Relaxed structures: Cs2SnGeBr6

Shear strain was applied to Cs2SnGeBr6 between [100] and [001]. The strain is the decrease of the right angle between them, in hundredths of a radian. Only the atoms relaxed in the strained cells.

Cs2SnGeBr6 (P4/mmm), unstable to distortion according to a learned potential, relaxed in PBEsol (GPAW):
{"group": "P4/mmm", "cell": {"a": 5.64, "c": 22.463}, "sites": [["Br", "1c", 0.5, 0.5, 0], ["Br", "1d", 0.5, 0.5, 0.5], ["Br", "2h", 0.5, 0.5, 0.2423], ["Br", "4i", 0, 0.5, 0.1211], ["Br", "4i", 0, 0.5, 0.3728], ["Cs", "1a", 0, 0, 0], ["Cs", "1b", 0, 0, 0.5], ["Cs", "2g", 0, 0, 0.2373], ["Ge", "2h", 0.5, 0.5, 0.1208], ["Sn", "2h", 0.5, 0.5, 0.371]]}

Cs2SnGeBr6 (P4/mmm), +0.75% shear strain between [100] and [001], relaxed in PBEsol (GPAW):
{"group": "P2/m", "cell": {"a": 5.64, "b": 5.64, "c": 22.466, "beta": 90.43}, "sites": [["Br", "1e", 0.5, 0.5, 0], ["Br", "1h", 0.5, 0.5, 0.5], ["Br", "2m", 0.4984, 0, 0.8728], ["Br", "2m", 0.4998, 0, 0.3789], ["Br", "2n", 0.0003, 0.5, 0.1272], ["Br", "2n", 0.0004, 0.5, 0.6211], ["Br", "2n", 0.4981, 0.5, 0.2577], ["Cs", "1a", 0, 0, 0], ["Cs", "1c", 0, 0, 0.5], ["Cs", "2m", 0.002, 0, 0.7373], ["Ge", "2n", 0.4995, 0.5, 0.3792], ["Sn", "2n", 0.4999, 0.5, 0.871]]}

Cs2SnGeBr6 (P4/mmm), +1.5% shear strain between [100] and [001], relaxed in PBEsol (GPAW):
{"group": "P2/m", "cell": {"a": 5.64, "b": 5.64, "c": 22.466, "beta": 90.86}, "sites": [["Br", "1e", 0.5, 0.5, 0], ["Br", "1h", 0.5, 0.5, 0.5], ["Br", "2m", 0.4968, 0, 0.8728], ["Br", "2m", 0.4997, 0, 0.3789], ["Br", "2n", 0.0006, 0.5, 0.1271], ["Br", "2n", 0.0008, 0.5, 0.6211], ["Br", "2n", 0.4962, 0.5, 0.2577], ["Cs", "1a", 0, 0, 0], ["Cs", "1c", 0, 0, 0.5], ["Cs", "2m", 0.004, 0, 0.7373], ["Ge", "2n", 0.4991, 0.5, 0.3792], ["Sn", "2n", 0.4998, 0.5, 0.871]]}

Cs2SnGeBr6 (P4/mmm), +2.25% shear strain between [100] and [001], relaxed in PBEsol (GPAW):
{"group": "P2/m", "cell": {"a": 5.64, "b": 5.64, "c": 22.467, "beta": 91.29}, "sites": [["Br", "1e", 0.5, 0.5, 0], ["Br", "1h", 0.5, 0.5, 0.5], ["Br", "2m", 0.4953, 0, 0.8728], ["Br", "2m", 0.4996, 0, 0.3789], ["Br", "2n", 0.001, 0.5, 0.127], ["Br", "2n", 0.0011, 0.5, 0.6211], ["Br", "2n", 0.4943, 0.5, 0.2577], ["Cs", "1a", 0, 0, 0], ["Cs", "1c", 0, 0, 0.5], ["Cs", "2m", 0.0059, 0, 0.7372], ["Ge", "2n", 0.4987, 0.5, 0.3792], ["Sn", "2n", 0.4996, 0.5, 0.871]]}
